Relaxed structures from a DFT study of interstitial Cr in MoSi2 (P6222)

They can include metastable forms and reference structures, such as a clean host or a free molecule. Learned potentials proposed many of the starting structures, and made any amorphous part.

A periodic cell (CrMo54Si108, charge -1, atomic moments summing to 0.8 μB), relaxed in r2SCAN:
163
Lattice="0 0 13.1544 13.7519 0 0 6.876 11.9095 0" pbc="T T T"
Si 9.18 1.291 0
Si 13.718 1.26 0.004
Si 6.907 2.707 0.003
Si 11.447 2.677 0
Si 11.43 5.286 0.003
Si 16.047 5.309 0.005
Mo 6.876 7.939 -0.001
Si 11.458 10.563 0.004
Si 16.073 10.592 0.003
Cr 3.444 1.99 1.08
Si 8.047 0.657 2.209
Si 12.613 0.668 2.208
Mo 5.833 1.968 2.225
Mo 10.315 1.983 2.192
Mo 14.799 2.001 2.228
Si 8.016 3.299 2.206
Si 12.581 3.311 2.209
Si 5.804 4.636 2.185
Si 10.329 4.61 2.199
Si 14.893 4.632 2.185
Mo 8.027 5.955 2.196
Mo 12.599 5.956 2.198
Mo 17.18 6.037 2.221
Si 5.709 7.305 2.191
Si 10.295 7.257 2.188
Si 14.878 7.295 2.196
Si 8.044 8.573 2.191
Si 12.627 8.583 2.196
Si 17.21 8.621 2.189
Mo 10.325 9.844 2.22
Mo 14.907 9.921 2.198
Mo 19.479 9.923 2.196
Si 7.948 11.241 2.184
Si 12.61 11.248 2.185
Si 17.176 11.268 2.199
Si 3.358 0.344 2.401
Si 3.506 3.629 2.406
Si 1.11 0.642 4.375
Si 5.721 0.634 4.364
Si 10.295 0.657 4.4
Mo 3.436 1.985 4.358
Mo 8.056 1.992 4.424
Mo 12.57 1.977 4.425
Si 5.764 3.325 4.373
Si 10.332 3.311 4.4
Si 14.905 3.335 4.365
Si 8.012 4.619 4.393
Si 12.579 4.615 4.39
Mo 10.314 5.947 4.39
Mo 5.737 5.967 4.393
Mo 14.887 5.963 4.403
Si 8.039 7.285 4.388
Si 12.626 7.287 4.388
Si 17.214 7.327 4.396
Si 5.712 8.594 4.387
Si 10.289 8.552 4.395
Si 14.877 8.592 4.389
Mo 8.013 9.91 4.394
Mo 12.614 9.915 4.402
Mo 17.189 9.932 4.391
Si 14.924 11.263 4.39
Si 19.491 11.259 4.394
Si 3.417 4.708 4.486
Si 10.336 11.175 4.483
Mo 2.29 0.006 6.579
Mo 6.872 0.004 6.58
Si 4.584 1.301 6.562
Si 9.176 1.3 6.582
Si 13.748 1.296 6.573
Si 2.292 2.668 6.562
Si 6.88 2.674 6.573
Si 11.453 2.669 6.582
Mo 4.586 3.963 6.579
Mo 9.172 3.978 6.593
Mo 13.756 3.966 6.581
Si 6.878 5.269 6.578
Si 11.458 5.264 6.578
Si 16.028 5.282 6.601
Si 4.585 6.646 6.585
Si 9.168 6.634 6.576
Si 13.747 6.643 6.576
Mo 6.875 7.94 6.578
Mo 11.458 7.934 6.583
Mo 16.045 7.945 6.583
Si 9.166 9.232 6.584
Si 13.756 9.236 6.575
Si 18.335 9.244 6.576
Si 6.874 10.61 6.578
Si 11.475 10.597 6.6
Si 16.046 10.615 6.578
Mo 18.332 11.901 6.593
Si 14.918 4.639 8.742
Si 12.588 11.238 8.741
Si 3.456 0.65 8.781
Si 8.051 0.645 8.759
Si 12.627 0.646 8.765
Mo 1.154 1.979 8.766
Mo 5.725 1.989 8.765
Mo 10.315 1.984 8.769
Si 3.422 3.318 8.782
Si 8.003 3.321 8.765
Si 12.578 3.324 8.759
Si 5.757 4.621 8.77
Si 10.33 4.623 8.768
Mo 3.44 5.95 8.766
Mo 8.034 5.951 8.751
Mo 12.601 5.957 8.76
Si 5.713 7.297 8.761
Si 10.289 7.289 8.765
Si 14.877 7.295 8.768
Si 8.04 8.58 8.761
Si 12.627 8.582 8.767
Si 17.215 8.589 8.765
Mo 10.314 9.927 8.764
Mo 14.904 9.921 8.76
Mo 19.472 9.926 8.75
Si 7.997 11.257 8.77
Si 17.175 11.255 8.767
Si 5.792 0.605 10.855
Mo 8.035 1.983 10.949
Mo 12.592 1.985 10.949
Si 14.838 3.364 10.856
Si 12.551 4.636 10.95
Mo 5.755 5.983 10.916
Mo 14.893 5.969 10.939
Si 8.033 7.291 10.943
Si 5.718 8.587 10.943
Mo 7.995 9.896 10.916
Mo 12.611 9.908 10.938
Si 14.952 11.241 10.95
Si 19.496 11.25 10.95
Si 1.112 0.638 10.969
Si 10.297 0.648 10.957
Mo 3.438 1.984 10.989
Si 5.761 3.33 10.971
Si 10.329 3.32 10.957
Si 3.408 4.639 10.98
Si 8.006 4.627 10.95
Mo 10.307 5.957 10.955
Si 12.624 7.291 10.955
Si 17.218 7.294 10.953
Si 10.285 8.583 10.953
Si 14.88 8.586 10.955
Mo 17.195 9.92 10.955
Si 10.345 11.238 10.977
Si 4.88 1.17 12.936
Si 1.987 2.777 12.937
Mo 9.17 3.971 13.147
Mo 13.683 4.019 13.127
Mo 4.62 4.076 13.116
Si 6.867 5.293 13.136
Si 4.595 6.639 13.136
Si 9.157 6.64 13.145
Si 13.746 6.642 13.149
Mo 11.457 7.933 13.146
Mo 16.047 7.945 13.146
Si 9.156 9.24 13.135
Si 13.759 9.235 13.149
Si 18.347 9.239 13.145
Si 6.885 10.585 13.135
Mo 9.135 11.805 13.111
Mo 13.82 11.857 13.126
Mo 18.334 11.907 13.148

A periodic cell (CrMo54Si108, charge +1, atomic moments summing to 0.8 μB), relaxed in r2SCAN:
163
Lattice="0 0 13.1544 13.7519 0 0 6.876 11.9095 0" pbc="T T T"
Mo 11.452 0.003 0.004
Si 13.737 1.296 0.005
Si 11.468 2.673 0.004
Mo 4.586 4.012 0.026
Mo 9.224 4.032 0.015
Mo 13.755 3.969 0
Si 16.05 5.278 0.018
Si 4.57 6.646 0.012
Si 13.758 6.628 0.008
Si 9.182 6.65 0.01
Mo 11.456 7.927 0.008
Mo 6.87 7.95 0.001
Si 9.154 9.232 0.011
Si 13.753 9.199 0.012
Si 18.32 9.243 0.006
Si 6.845 10.608 0.002
Si 11.44 10.556 0.014
Si 16.035 10.598 -0.001
Mo 13.733 11.782 0.028
Mo 9.12 11.885 0.019
Si 4.335 1.272 0.153
Si 7.036 3.043 0.319
Si 8.025 0.645 2.174
Si 12.619 0.649 2.196
Mo 5.715 1.988 2.179
Mo 10.311 1.988 2.199
Mo 14.889 1.986 2.201
Si 3.405 3.324 2.196
Si 12.588 3.319 2.196
Si 5.755 4.649 2.2
Si 10.37 4.641 2.202
Si 14.913 4.623 2.201
Mo 8.023 5.974 2.223
Mo 12.611 5.955 2.203
Mo 17.182 5.964 2.213
Si 5.703 7.3 2.204
Si 10.293 7.293 2.205
Si 14.88 7.29 2.202
Si 8.033 8.593 2.202
Si 12.624 8.583 2.202
Si 17.198 8.59 2.2
Mo 10.3 9.912 2.214
Mo 14.907 9.904 2.212
Mo 19.473 9.924 2.199
Si 7.973 11.25 2.203
Si 12.567 11.241 2.194
Si 17.161 11.259 2.195
Si 3.404 0.617 2.262
Si 8.13 3.364 2.333
Si 1.113 0.649 4.39
Si 5.705 0.65 4.38
Si 10.288 0.646 4.389
Mo 3.435 1.985 4.386
Mo 8.017 1.98 4.396
Mo 12.599 1.985 4.383
Si 5.745 3.318 4.381
Si 10.34 3.323 4.397
Si 14.915 3.32 4.387
Si 3.414 4.621 4.388
Si 7.995 4.647 4.424
Si 12.589 4.62 4.388
Mo 5.723 5.955 4.395
Mo 10.316 5.954 4.392
Mo 14.897 5.953 4.391
Si 8.04 7.302 4.389
Si 12.629 7.288 4.389
Si 17.204 7.296 4.39
Si 5.7 8.593 4.391
Si 10.288 8.583 4.389
Si 14.88 8.585 4.387
Mo 8.012 9.927 4.39
Mo 12.601 9.925 4.386
Mo 17.188 9.926 4.39
Si 10.322 11.248 4.397
Si 14.919 11.257 4.377
Si 19.49 11.259 4.387
Si 11.431 10.595 6.54
Mo 2.287 0.002 6.569
Mo 6.876 0.002 6.568
Si 4.58 1.3 6.585
Si 9.169 1.296 6.588
Si 13.742 1.299 6.574
Si 2.286 2.668 6.576
Si 6.872 2.669 6.587
Si 11.462 2.666 6.577
Mo 4.581 3.966 6.578
Mo 9.164 3.969 6.577
Mo 13.751 3.967 6.571
Si 6.879 5.283 6.566
Si 11.461 5.265 6.575
Si 16.04 5.268 6.577
Si 4.576 6.647 6.575
Si 9.168 6.643 6.575
Si 13.752 6.632 6.575
Mo 6.868 7.943 6.572
Mo 11.46 7.933 6.571
Mo 16.04 7.941 6.58
Si 9.155 9.232 6.575
Si 13.752 9.229 6.567
Si 18.33 9.246 6.578
Si 6.865 10.612 6.573
Si 16.042 10.611 6.575
Mo 18.332 11.906 6.572
Si 12.609 11.126 8.632
Si 5.751 4.682 8.7
Mo 10.296 9.909 8.744
Si 3.432 0.625 8.764
Si 8.037 0.664 8.789
Si 12.617 0.656 8.764
Mo 5.718 1.991 8.793
Mo 10.338 1.983 8.753
Mo 14.883 1.984 8.752
Si 3.406 3.326 8.768
Si 8.008 3.342 8.771
Si 12.586 3.314 8.762
Si 10.338 4.62 8.761
Si 14.909 4.618 8.763
Mo 12.606 5.946 8.763
Mo 8.024 5.97 8.751
Mo 17.182 5.958 8.767
Si 5.702 7.317 8.762
Si 10.288 7.285 8.759
Si 14.878 7.285 8.767
Si 12.624 8.545 8.761
Si 8.032 8.591 8.761
Si 17.205 8.594 8.768
Mo 14.892 9.922 8.767
Mo 19.477 9.931 8.768
Si 7.987 11.257 8.759
Si 17.165 11.264 8.769
Si 5.457 0.313 10.652
Si 5.637 3.553 10.806
Mo 3.399 1.956 10.935
Mo 8.122 2.062 10.932
Si 14.911 3.306 10.948
Si 8.036 4.66 10.95
Mo 5.725 6.007 10.945
Mo 12.577 9.837 10.949
Si 1.111 0.656 10.953
Si 10.298 0.659 10.965
Mo 12.61 1.988 10.967
Si 10.37 3.336 10.953
Si 3.372 4.631 10.97
Si 12.597 4.615 10.957
Mo 14.897 5.949 10.963
Mo 10.32 5.962 10.956
Si 8.039 7.302 10.954
Si 12.625 7.256 10.965
Si 17.203 7.302 10.96
Si 5.692 8.614 10.963
Si 10.289 8.567 10.955
Si 14.875 8.576 10.96
Mo 8.006 9.921 10.961
Mo 17.181 9.927 10.96
Si 10.222 11.181 10.981
Si 14.901 11.271 10.972
Si 19.489 11.268 10.959
Cr 6.044 1.804 12.05
Si 9.149 1.307 13.144
Si 6.889 5.396 13.134
Si 2.26 2.695 13.151
Si 11.486 5.283 13.153
Mo 16.04 7.93 13.152

A periodic cell (CrMo24Si48, charge -2, atomic moments summing to 1.6 μB), relaxed in r2SCAN:
73
Lattice="0 -7.9397 -6.5772 0 -7.9397 6.5772 -9.1679 0 -6.5772" pbc="T T T"
Si -8.032 -8.593 -10.947
Si -5.786 -8.548 -8.868
Si -8.07 -7.265 -8.764
Mo -5.737 -5.946 -8.779
Si -7.971 -4.617 -8.765
Mo -8.004 -9.906 -8.737
Si -4.858 -9.125 -6.807
Si -9.162 -14.553 -6.595
Si -6.874 -13.208 -6.596
Si -6.888 -10.633 -6.569
Mo -6.922 -7.88 -6.579
Mo -2.247 -7.832 -6.621
Si -4.566 -6.605 -6.552
Si -6.859 -5.27 -6.57
Mo -9.11 -4 -6.578
Mo -4.576 -3.962 -6.559
Si -6.856 -2.673 -6.577
Si -9.139 -1.245 -6.566
Cr -3.437 -9.925 -5.488
Si -5.709 -15.21 -4.405
Mo -8.02 -13.881 -4.389
Si -5.789 -12.556 -4.384
Si -8.006 -11.23 -4.377
Si -8.035 -8.584 -4.368
Si -5.729 -7.283 -4.389
Si -1.079 -7.267 -4.382
Mo -8.017 -5.942 -4.4
Mo -3.44 -5.873 -4.351
Si -5.753 -4.606 -4.37
Si -1.16 -4.612 -4.404
Si -8.002 -3.3 -4.369
Si -3.42 -3.282 -4.379
Mo -5.732 -1.979 -4.395
Mo -5.827 -9.92 -4.332
Mo -1.049 -9.903 -4.331
Si -3.52 -11.523 -4.125
Si -3.343 -8.305 -4.142
Si -1.088 -3.337 -2.295
Si -3.48 -15.235 -2.163
Mo -1.107 -13.866 -2.213
Si -1.162 -11.264 -2.211
Si -5.749 -11.247 -2.191
Mo -8.036 -9.917 -2.159
Si -5.71 -8.56 -2.208
Si -1.124 -8.577 -2.188
Si -8.03 -7.272 -2.196
Mo -5.768 -5.961 -2.215
Mo -1.133 -5.935 -2.202
Si -8.009 -4.613 -2.196
Si -3.395 -4.587 -2.161
Si -5.769 -3.308 -2.176
Mo -3.435 -1.97 -2.215
Si -3.403 -12.632 -2.077
Mo -3.436 -9.909 -2.145
Si -3.47 -7.202 -2.084
Si -1.989 -2.725 -0.234
Si -2.264 -13.222 0.019
Mo -0.004 -11.897 0.01
Si -2.275 -10.602 -0.005
Si -4.592 -9.221 -0.003
Si -0.009 -9.209 -0.002
Mo -6.864 -7.928 0.014
Mo -2.292 -7.92 0.019
Si -4.602 -6.602 0.014
Si -0.009 -6.611 0.009
Si -2.302 -5.268 0.024
Mo -4.625 -4.053 -0.046
Mo -1.139 -9.901 2.179
Si -3.45 -8.6 2.203
Si -1.116 -7.275 2.206
Mo -3.431 -6.012 2.224
Si -1.145 -4.602 2.186
Si -1.103 -8.577 4.399

A periodic cell (CrMo24Si48, charge -1, atomic moments summing to 0.8 μB), relaxed in r2SCAN:
73
Lattice="0 -7.9397 -6.5772 0 -7.9397 6.5772 -9.1679 0 -6.5772" pbc="T T T"
Si -8.078 -8.568 -10.968
Mo -8.01 -9.926 -8.795
Si -5.735 -8.58 -8.765
Si -8.023 -7.308 -8.767
Mo -5.755 -5.977 -8.798
Si -7.975 -4.617 -8.736
Si -9.158 -14.551 -6.577
Si -6.864 -13.207 -6.598
Mo -9.097 -11.886 -6.602
Si -6.856 -10.62 -6.608
Si -9.156 -9.25 -6.595
Si -4.603 -9.24 -6.572
Mo -6.881 -7.962 -6.571
Mo -2.283 -7.972 -6.607
Si -9.147 -6.661 -6.575
Si -4.634 -6.671 -6.588
Si -6.883 -5.273 -6.59
Mo -9.167 -3.961 -6.57
Mo -4.644 -4.019 -6.644
Si -6.867 -2.691 -6.592
Si -9.161 -1.295 -6.584
Si -5.686 -15.241 -4.394
Mo -7.943 -13.935 -4.386
Si -5.717 -12.575 -4.402
Si -3.412 -11.255 -4.411
Si -7.891 -11.187 -4.406
Mo -5.711 -9.942 -4.397
Mo -1.147 -9.918 -4.397
Si -8.035 -8.587 -4.372
Si -3.443 -8.616 -4.383
Si -5.72 -7.316 -4.379
Si -1.153 -7.225 -4.418
Mo -3.521 -6.079 -4.378
Mo -8.011 -5.955 -4.404
Si -5.78 -4.669 -4.411
Si -8.009 -3.316 -4.397
Mo -5.803 -1.935 -4.381
Si -3.797 -3.084 -4.253
Si -0.642 -4.581 -4.106
Mo -1.115 -13.919 -2.263
Si -3.453 -12.538 -2.266
Si -3.491 -15.243 -2.21
Si -5.761 -11.273 -2.202
Si -1.145 -11.273 -2.209
Mo -7.973 -9.912 -2.178
Mo -3.434 -9.935 -2.219
Si -5.702 -8.607 -2.185
Si -1.1 -8.58 -2.219
Si -8.023 -7.281 -2.188
Si -3.46 -7.303 -2.193
Mo -5.728 -5.958 -2.195
Si -7.985 -4.618 -2.206
Si -3.376 -4.61 -2.246
Si -5.753 -3.334 -2.185
Mo -1.088 -5.976 -2.14
Si -1.183 -3.29 -2.144
Mo -3.477 -1.967 -2.144
Si -2.435 -13.426 -0.299
Si -2.2 -10.502 -0.121
Si -4.588 -9.257 -0.01
Mo -6.864 -7.933 0.001
Mo -2.291 -7.943 -0.012
Si -4.571 -6.649 -0.019
Si -2.295 -5.259 -0.013
Mo -4.569 -3.985 -0.005
Si -2.283 -2.678 0.008
Cr -2.343 -12.121 1.351
Si -3.425 -8.56 2.188
Si -1.105 -7.313 2.174
Mo -3.431 -5.962 2.175
Si -1.16 -4.617 2.173
Mo -1.071 -9.902 2.255
Si -1.076 -8.583 4.377

A periodic cell (CrMo54Si108, charge -1, atomic moments summing to 0.8 μB), relaxed in r2SCAN:
163
Lattice="0 0 13.1544 13.7519 0 0 6.876 11.9095 0" pbc="T T T"
Si 2.285 2.65 0.001
Mo 9.17 3.966 0.005
Mo 13.745 3.974 0.001
Si 6.873 5.264 -0.001
Si 16.04 5.265 0.001
Mo 16.048 7.937 0.003
Si 13.742 9.274 0.012
Cr 11.407 11.69 1.354
Si 8.168 0.73 2.185
Si 12.613 0.654 2.191
Mo 10.333 1.996 2.191
Mo 14.814 2.05 2.218
Si 8.008 3.332 2.211
Si 3.439 3.364 2.209
Si 12.555 3.36 2.198
Si 5.766 4.608 2.202
Si 10.326 4.626 2.197
Si 14.911 4.637 2.196
Mo 3.446 5.949 2.193
Mo 8.02 5.947 2.195
Mo 12.595 5.972 2.189
Si 5.718 7.28 2.194
Si 10.291 7.26 2.195
Si 14.874 7.292 2.195
Si 8.022 8.561 2.195
Si 12.599 8.65 2.172
Si 17.243 8.57 2.2
Mo 10.218 9.803 2.205
Mo 5.73 9.917 2.187
Mo 14.997 9.878 2.222
Si 7.96 11.218 2.168
Si 17.206 11.252 2.197
Si 3.083 0.887 2.346
Mo 5.807 2.014 2.268
Si 13.118 11.32 2.486
Si 10.365 11.276 4.344
Si 1.111 0.647 4.409
Si 10.318 0.658 4.401
Mo 8.077 2.007 4.422
Mo 12.596 1.994 4.395
Si 5.782 3.346 4.406
Si 10.337 3.329 4.403
Si 14.898 3.355 4.411
Si 3.42 4.632 4.404
Si 8.018 4.625 4.399
Si 12.583 4.632 4.394
Mo 10.315 5.944 4.396
Mo 5.737 5.961 4.392
Mo 14.901 5.959 4.388
Si 8.044 7.288 4.39
Si 12.636 7.302 4.378
Si 17.224 7.29 4.394
Si 5.721 8.587 4.391
Si 10.295 8.57 4.394
Si 14.907 8.567 4.407
Mo 8.016 9.932 4.396
Mo 12.667 9.912 4.447
Mo 17.22 9.924 4.403
Si 14.968 11.273 4.433
Si 19.506 11.262 4.388
Si 5.703 0.689 4.455
Mo 3.407 2.021 4.461
Mo 2.293 0.003 6.581
Mo 6.892 0.012 6.597
Mo 11.472 0.004 6.584
Si 4.584 1.309 6.61
Si 9.187 1.299 6.59
Si 13.749 1.306 6.585
Si 2.278 2.691 6.603
Si 6.889 2.675 6.592
Si 11.461 2.674 6.583
Mo 4.594 3.984 6.591
Mo 9.175 3.98 6.599
Mo 13.751 3.978 6.59
Si 6.882 5.276 6.583
Si 11.46 5.272 6.583
Si 16.045 5.28 6.588
Si 4.591 6.64 6.583
Si 9.17 6.636 6.579
Si 13.753 6.638 6.579
Mo 6.882 7.937 6.58
Mo 11.461 7.934 6.581
Mo 16.055 7.933 6.585
Si 9.169 9.242 6.568
Si 13.771 9.229 6.591
Si 18.346 9.236 6.58
Si 6.876 10.611 6.575
Si 11.458 10.62 6.581
Si 16.066 10.606 6.594
Si 8.055 0.649 8.772
Si 12.623 0.647 8.766
Si 3.457 0.657 8.752
Mo 5.735 1.984 8.774
Mo 10.325 1.984 8.764
Mo 14.894 1.985 8.773
Si 3.424 3.33 8.776
Si 8.008 3.327 8.773
Si 12.584 3.322 8.773
Si 5.758 4.62 8.772
Si 10.337 4.614 8.771
Si 14.917 4.619 8.779
Mo 3.44 5.954 8.774
Mo 8.019 5.954 8.763
Mo 12.609 5.951 8.771
Si 5.714 7.288 8.768
Si 10.293 7.281 8.759
Si 14.886 7.287 8.775
Si 8.042 8.576 8.755
Si 12.631 8.571 8.752
Si 17.215 8.586 8.771
Mo 10.308 9.921 8.756
Mo 14.912 9.921 8.764
Mo 19.47 9.924 8.752
Si 7.993 11.258 8.754
Si 12.584 11.263 8.758
Si 17.18 11.258 8.769
Si 1.089 0.635 10.949
Mo 3.438 1.997 10.938
Mo 8.047 1.996 10.943
Mo 10.305 5.941 10.948
Si 8.025 7.28 10.947
Si 12.64 7.274 10.946
Si 5.703 8.584 10.947
Si 10.26 8.564 10.931
Mo 7.978 9.895 10.919
Mo 12.628 9.89 10.9
Si 10.274 11.283 10.888
Si 19.486 11.255 10.949
Si 5.737 0.635 10.955
Si 10.302 0.646 10.953
Mo 12.598 1.987 10.956
Si 5.763 3.325 10.953
Si 10.334 3.318 10.955
Si 14.917 3.318 10.967
Si 3.416 4.622 10.963
Si 8.009 4.618 10.958
Si 12.585 4.613 10.962
Mo 5.729 5.95 10.962
Mo 14.903 5.949 10.967
Si 17.21 7.29 10.963
Si 14.882 8.585 10.969
Mo 17.196 9.92 10.959
Si 14.937 11.263 10.961
Si 11.294 10.39 12.853
Si 4.669 1.412 13.041
Mo 6.949 0.025 13.134
Mo 11.46 0.001 13.148
Si 9.185 1.301 13.125
Si 13.737 1.286 13.139
Si 6.9 2.667 13.15
Si 11.461 2.669 13.146
Mo 4.581 3.974 13.147
Si 11.454 5.261 13.144
Si 4.58 6.642 13.15
Si 9.156 6.621 13.145
Mo 6.857 7.924 13.144
Mo 11.45 7.899 13.118
Si 9.093 9.204 13.141
Si 18.335 9.237 13.146
Si 6.857 10.605 13.124
Si 16.058 10.615 13.147
Mo 9.079 11.871 13.08
Si 13.752 6.647 13.151

A periodic cell (CrMo24Si48, atomic moments summing to 1.7 μB), relaxed in r2SCAN:
73
Lattice="0 -7.9397 -6.5772 0 -7.9397 6.5772 -9.1679 0 -6.5772" pbc="T T T"
Si -8.038 -8.604 -10.934
Mo -8.025 -9.933 -8.766
Si -7.996 -4.616 -8.752
Si -5.715 -8.63 -8.706
Si -8.046 -7.293 -8.748
Mo -5.738 -5.969 -8.688
Si -7.299 -13.238 -6.835
Mo -4.528 -11.788 -6.575
Si -9.147 -9.272 -6.554
Si -4.591 -9.241 -6.567
Si -9.159 -6.666 -6.557
Si -4.578 -6.668 -6.551
Si -6.87 -10.62 -6.546
Mo -6.875 -7.961 -6.541
Mo -2.3 -7.951 -6.549
Si -6.89 -5.282 -6.549
Mo -4.587 -3.987 -6.538
Si -6.897 -2.675 -6.547
Cr -5.588 -13.745 -5.769
Mo -8.048 -13.918 -4.353
Si -8.037 -11.256 -4.384
Si -3.4 -11.271 -4.372
Mo -1.139 -9.927 -4.373
Si -8.041 -8.608 -4.356
Si -3.46 -8.632 -4.405
Si -5.72 -7.287 -4.354
Si -1.122 -7.299 -4.352
Mo -8.022 -5.973 -4.373
Mo -3.442 -5.958 -4.381
Si -1.168 -4.63 -4.355
Si -8.012 -3.307 -4.401
Mo -5.75 -9.898 -4.346
Si -5.752 -4.637 -4.347
Si -3.414 -3.333 -4.345
Mo -5.738 -2.02 -4.348
Si -5.745 -15.337 -4.228
Si -5.771 -12.382 -4.109
Si -3.321 -7.345 -2.33
Si -8.09 -4.574 -2.305
Si -3.47 -15.258 -2.18
Mo -1.147 -13.906 -2.166
Si -3.425 -12.583 -2.179
Si -1.202 -11.27 -2.187
Mo -3.431 -9.952 -2.198
Mo -8.037 -9.946 -2.172
Si -5.688 -8.608 -2.174
Si -1.082 -8.623 -2.172
Si -8.076 -7.306 -2.174
Mo -5.74 -5.97 -2.168
Mo -1.151 -5.964 -2.165
Si -3.42 -4.628 -2.159
Si -1.173 -3.332 -2.172
Mo -3.42 -1.976 -2.193
Si -5.752 -11.205 -2.078
Si -5.771 -3.331 -2.135
Si -4.372 -7.061 -0.312
Si -0.067 -14.66 0.032
Si -2.313 -13.213 0.011
Mo -0.064 -11.881 0.012
Si -2.294 -10.62 0.022
Si -4.593 -9.392 0.047
Mo -6.903 -8.01 -0.012
Mo -2.227 -8.022 0.013
Si -2.322 -5.277 0.025
Mo -0.001 -3.987 0.026
Si -2.28 -2.665 0.012
Si -0.008 -1.326 0.008
Mo -1.146 -9.941 2.209
Si -3.44 -8.601 2.214
Si -1.128 -7.307 2.224
Mo -3.378 -5.984 2.246
Si -1.175 -4.643 2.202
Si -1.137 -8.614 4.398

A periodic cell (CrMo24Si48, charge +2), relaxed in HSE06:
73
Lattice="0 -7.9397 -6.5772 0 -7.9397 6.5772 -9.1679 0 -6.5772" pbc="T T T"
Si -8.056 -8.604 -10.978
Mo -8.037 -9.929 -8.802
Si -5.833 -8.659 -8.806
Si -8.06 -7.31 -8.825
Mo -5.807 -5.957 -8.784
Si -8.025 -4.623 -8.799
Si -3.868 -7.388 -8.45
Si -9.085 -6.555 -6.738
Si -9.156 -14.605 -6.584
Si -6.898 -13.217 -6.591
Mo -4.612 -11.884 -6.591
Si -6.881 -10.617 -6.592
Si -4.624 -9.263 -6.575
Mo -6.889 -7.954 -6.584
Mo -2.3 -7.967 -6.581
Si -6.891 -5.251 -6.59
Mo -4.59 -3.993 -6.584
Si -6.879 -2.699 -6.592
Si -9.148 -1.335 -6.529
Si -4.672 -6.561 -6.448
Si -5.769 -15.227 -4.416
Mo -8.05 -13.903 -4.411
Si -5.799 -12.552 -4.405
Si -8.031 -11.265 -4.406
Si -3.433 -11.267 -4.392
Mo -5.745 -9.933 -4.389
Mo -1.158 -9.938 -4.4
Si -7.933 -8.652 -4.364
Si -3.46 -8.606 -4.397
Si -5.72 -7.307 -4.359
Si -1.148 -7.304 -4.4
Mo -7.972 -5.956 -4.397
Mo -3.444 -5.957 -4.386
Si -5.748 -4.62 -4.38
Si -1.169 -4.629 -4.417
Si -3.427 -3.363 -4.392
Si -8.035 -3.336 -4.396
Mo -5.765 -2.014 -4.413
Mo -1.062 -13.867 -2.153
Si -3.43 -12.608 -2.225
Si -5.756 -11.276 -2.21
Si -1.189 -11.269 -2.212
Mo -8.016 -9.954 -2.19
Mo -3.455 -9.938 -2.209
Si -5.721 -8.606 -2.201
Si -1.149 -8.604 -2.206
Si -8.015 -7.292 -2.186
Si -3.472 -7.307 -2.204
Mo -5.733 -5.966 -2.197
Mo -1.165 -5.96 -2.223
Si -7.973 -4.61 -2.194
Si -3.438 -4.63 -2.181
Si -1.193 -3.366 -2.21
Si -5.756 -3.327 -2.2
Mo -3.446 -1.993 -2.216
Si -4.642 -9.278 -0.076
Si -2.302 -13.229 -0.024
Mo -0.003 -11.886 -0.007
Si -2.299 -10.62 -0.018
Si -0.004 -9.26 -0.036
Mo -6.888 -7.961 -0.007
Mo -2.307 -7.964 -0.01
Si -4.608 -6.668 -0.028
Si -2.321 -5.288 -0.002
Mo -0.019 -3.997 -0.01
Si -2.298 -2.684 -0.014
Si -0.735 -7.39 1.834
Si -3.594 -8.765 2.037
Mo -3.549 -5.929 2.117
Mo -1.162 -9.932 2.19
Si -1.184 -4.671 2.201
Cr -2.298 -7.488 3.273
Si -1.017 -8.769 4.516

A periodic cell (CrMo24Si48, charge +1, net moment 1 μB), relaxed in HSE06:
73
Lattice="0 -7.9397 -6.5772 0 -7.9397 6.5772 -9.1679 0 -6.5772" pbc="T T T"
Si -8.012 -8.56 -10.949
Mo -7.894 -9.849 -8.8
Si -5.656 -8.566 -8.761
Si -7.995 -7.254 -8.77
Mo -5.708 -5.941 -8.76
Si -7.975 -4.603 -8.777
Si -9.135 -14.596 -6.567
Si -6.861 -13.202 -6.568
Mo -4.562 -11.893 -6.564
Si -6.876 -10.586 -6.578
Si -4.563 -9.23 -6.563
Mo -2.272 -7.942 -6.551
Si -4.54 -6.624 -6.564
Si -9.126 -6.513 -6.602
Si -6.858 -5.254 -6.562
Mo -9.144 -3.952 -6.569
Si -6.851 -2.665 -6.554
Si -9.157 -1.293 -6.556
Mo -9.164 -12.016 -6.526
Mo -6.808 -7.87 -6.545
Mo -4.591 -3.981 -6.546
Si -8.998 -8.863 -6.246
Si -5.704 -15.216 -4.373
Mo -7.987 -13.891 -4.368
Si -5.736 -12.549 -4.379
Si -3.423 -11.273 -4.378
Si -8.002 -11.246 -4.395
Mo -5.727 -9.909 -4.387
Mo -1.132 -9.913 -4.358
Si -3.44 -8.583 -4.369
Si -5.665 -7.257 -4.365
Si -1.111 -7.224 -4.434
Mo -3.426 -5.946 -4.358
Si -5.745 -4.609 -4.355
Si -1.16 -4.605 -4.371
Si -7.99 -3.286 -4.355
Mo -5.688 -1.976 -4.391
Mo -8.004 -5.93 -4.347
Si -3.452 -3.329 -4.309
Si -7.89 -8.545 -4.233
Si -1.399 -11.574 -2.489
Si -1.208 -8.364 -2.332
Si -3.436 -15.236 -2.188
Mo -1.153 -13.963 -2.193
Si -3.502 -12.62 -2.162
Si -5.742 -11.243 -2.185
Mo -8.004 -9.925 -2.168
Mo -3.472 -9.944 -2.215
Si -5.694 -8.59 -2.18
Si -3.493 -7.273 -2.171
Mo -5.715 -5.946 -2.169
Mo -1.132 -5.909 -2.198
Si -7.997 -4.585 -2.165
Si -3.408 -4.608 -2.169
Si -5.73 -3.299 -2.169
Si -1.156 -3.295 -2.183
Mo -3.412 -1.97 -2.177
Si -8.028 -7.262 -2.14
Cr -0.781 -10.104 -1.101
Si -2.287 -13.24 0.018
Si -4.595 -9.208 0.004
Mo -6.859 -7.935 0.014
Mo -2.273 -7.889 0.03
Si -4.562 -6.63 0.026
Si -2.318 -5.267 -0.02
Si -2.265 -2.661 0.023
Si -2.491 -10.628 0.153
Si -1.117 -4.734 2.071
Mo -1.139 -9.916 2.187
Si -3.448 -8.586 2.197
Si -1.11 -7.297 2.205
Mo -3.431 -5.95 2.19
Si -1.108 -8.612 4.398
